Relaxed structures: In

In pure In, one In atom in 27 was replaced by Zn, Ge or Sb. All runs used one cell of 27 atoms, in which the atoms and the lattice relaxed.

Zn substituting for In in In (Fm-3m), 1 in 27, relaxed in PBE (Quantum ESPRESSO):
{"group": "Fm-3m", "cell": {"a": 14.289}, "sites": [["In", "24e", 0, 0, 0.3333], ["In", "32f", 0.1664, 0.1664, 0.3336], ["In", "48h", 0, 0.1637, 0.1637], ["Zn", "4a", 0, 0, 0]]}

Ge substituting for In in In (Fm-3m), 1 in 27, relaxed in PBE (Quantum ESPRESSO):
{"group": "Fm-3m", "cell": {"a": 14.295}, "sites": [["Ge", "4a", 0, 0, 0], ["In", "24e", 0, 0, 0.3334], ["In", "32f", 0.1668, 0.1668, 0.3332], ["In", "48h", 0, 0.1636, 0.1636]]}

Sb substituting for In in In (Fm-3m), 1 in 27, relaxed in PBE (Quantum ESPRESSO):
{"group": "Fm-3m", "cell": {"a": 14.361}, "sites": [["In", "24e", 0, 0, 0.3329], ["In", "32f", 0.1666, 0.1666, 0.3334], ["In", "48h", 0, 0.166, 0.166], ["Sb", "4a", 0, 0, 0]]}
